Relaxed structures: HfSe3

In HfSe3, one Hf atom in 8 was replaced by Mg or Au. All runs used one cell of 32 atoms, in which the atoms and the lattice relaxed.

Mg substituting for Hf in HfSe3 (P21/m), 1 in 8, relaxed in rVV10:
32
Lattice="-5.4704 7.5579 -0.0305 -5.4374 -7.5342 -0.021 4.2488 -0.0152 9.5845" pbc="T T T"
Se -8.902 0.525 1.239
Se -5.951 -2.408 1.338
Se -3.494 0.874 1.583
Se -5.923 1.097 1.613
Se -3.491 4.559 1.591
Se -5.917 4.795 1.604
Se -3.668 -3.012 1.699
Se -0.256 1.126 1.741
Hf -4.709 -0.934 3.217
Hf -4.681 6.609 3.205
Hf -4.701 2.833 3.279
Mg -4.676 -4.701 3.554
Se -7.426 -0.926 4.246
Se -1.967 -0.942 4.236
Se -1.917 -4.737 4.28
Se -2.024 2.847 4.264
Se -4.711 -2.735 5.319
Se -4.697 0.944 5.273
Se 0.779 0.861 5.337
Se -4.707 4.737 5.267
Hf -1.969 -6.607 6.315
Hf -1.98 -2.835 6.262
Hf -1.969 0.954 6.26
Hf -1.989 4.721 6.294
Se -0.742 -0.927 7.838
Se -0.734 -4.698 7.883
Se -6.196 -0.938 7.863
Se -3.163 -0.944 7.905
Se -0.745 2.831 7.858
Se -3.151 -4.705 7.954
Se 2.291 -0.957 8.011
Se -3.162 2.823 7.958

Au substituting for Hf in HfSe3 (P21/m), 1 in 8, relaxed in rVV10:
32
Lattice="-5.4803 7.6142 -0.0163 -5.4803 -7.6142 -0.0163 4.252 0 9.5494" pbc="T T T"
Se -8.906 0.445 1.237
Se -3.426 -2.348 1.253
Se -5.928 0.935 1.605
Se -5.928 4.775 1.605
Se -5.651 -2.997 1.737
Se -3.491 1.086 1.66
Se -3.491 4.625 1.66
Se -0.171 1.094 1.753
Hf -4.647 -0.906 3.207
Hf -4.647 6.617 3.207
Hf -4.837 2.855 3.284
Au -5.124 -4.759 3.562
Se -2.011 -4.759 4.219
Se -7.442 -0.979 4.245
Se -1.961 -0.924 4.262
Se -2.254 2.855 4.427
Se -4.739 -2.815 5.285
Se -4.74 0.924 5.273
Se 0.741 0.911 5.301
Se -4.74 4.787 5.273
Hf -2 -6.626 6.223
Hf -2 -2.891 6.223
Hf -2.03 0.925 6.332
Hf -2.03 4.786 6.332
Se -0.729 -4.759 7.801
Se -0.753 2.855 7.829
Se -3.144 -4.759 7.94
Se -3.247 -1.024 7.861
Se -0.799 -0.979 7.875
Se -6.28 -0.925 7.859
Se 2.233 -0.88 7.877
Se -3.165 2.855 8.064

Au substituting for Hf in HfSe3 (P21/m), 1 in 8, relaxed in r2SCAN+rVV10:
32
Lattice="-5.4362 7.4995 -0.0013 -5.4362 -7.4995 -0.0013 4.1919 0 9.4498" pbc="T T T"
Se -3.448 -2.364 1.31
Se -8.885 0.489 1.309
Se -5.871 0.91 1.624
Se -5.871 4.715 1.624
Se -3.507 1.058 1.672
Se -3.507 4.567 1.672
Se -5.634 -2.958 1.768
Se -0.198 1.084 1.77
Hf -4.624 -0.904 3.22
Hf -4.624 6.529 3.22
Hf -4.81 2.812 3.289
Au -5.133 -4.687 3.545
Se -1.987 -4.687 4.179
Se -7.392 -0.963 4.225
Se -1.955 -0.912 4.226
Se -2.245 2.812 4.378
Se -4.709 -2.8 5.233
Se -4.706 0.909 5.236
Se 0.727 0.925 5.234
Se -4.706 4.716 5.236
Hf -1.983 -2.852 6.141
Hf -7.42 0.977 6.14
Hf -2.017 0.913 6.25
Hf -2.017 4.712 6.25
Se -0.752 -4.687 7.728
Se -3.108 -4.687 7.832
Se -3.192 -1.006 7.778
Se -0.825 -0.966 7.794
Se -6.261 -0.909 7.792
Se 2.244 -0.869 7.779
Se -0.779 2.812 7.753
Se -3.132 2.812 7.949
